Crystal record: Cd5SSe2Te2 (Imm2)

Cd5SSe2Te2 was built from Ge5SSe2Te2 (Imm2; itself made from GeSe by substitution) by replacing Ge by Cd.

PBEsol: plane-wave DFT (VASP), gave the structure
PET-MAD-S 1.6: machine-learned potential, relaxed for itself

Computing times, on virtual CPUs of a shared server
Method | k-points | One run
PBEsol (VASP) | 8×8×8 | 3.2 min on 8 CPUs
TPSS (VASP) | 8×8×8 | 7.1 min on 8 CPUs
PET-MAD-S 1.6 | n/a | under 1 s on 1 CPU
One run is the wall time to compute the 10-atom cell from scratch, at fixed geometry with those k-points, plus any analysis of its bands, orbitals and charges, which differs between methods.

A machine-learned potential finds that this structure, once disturbed, distorts and gains at least 73 meV per atom. The density of states is a broadened average over interpolated bands, and can be 20% or more from the value at the Fermi level itself. The orbitals' densities at the program's own Fermi level add up to more than the PBEsol density of states. Two such values in three are over 10% too low, and some by half. The formation energy's elemental references include the S8 molecule.

The crystal is orthorhombic (Imm2). Its primitive cell in fractional coordinates:
a, b, c = 4.018, 5.785, 10.82 Å; α, β, γ = 105.51°, 100.7°, 90°
S 0.8021 0.3021 0.6042
Cd 0.0019 0.0019 0.0039
Cd 0.5936 0.5936 0.1872
Cd 0.2173 0.2173 0.4346
Cd 0.789 0.789 0.578
Cd 0.3974 0.3974 0.7948
Se 0.9974 0.4974 0.9947
Se 0.1984 0.6984 0.3969
Te 0.6071 0.1071 0.2141
Te 0.3959 0.8959 0.7917

Property | PBEsol | PET-MAD-S 1.6
Formation energy (eV/atom) | −0.369 | −0.547
Volume per atom (Å³) | 23.78 | 24.51
Density of states at E_F (states/eV per atom) | 0.21 | n/a

It has no band gap in PBEsol, and the states at the Fermi level are mainly Te p and Se p.

At 0 K, PET-MAD-S 1.6 finds it unstable, with imaginary vibration at the zone centre (down to 39i cm⁻¹).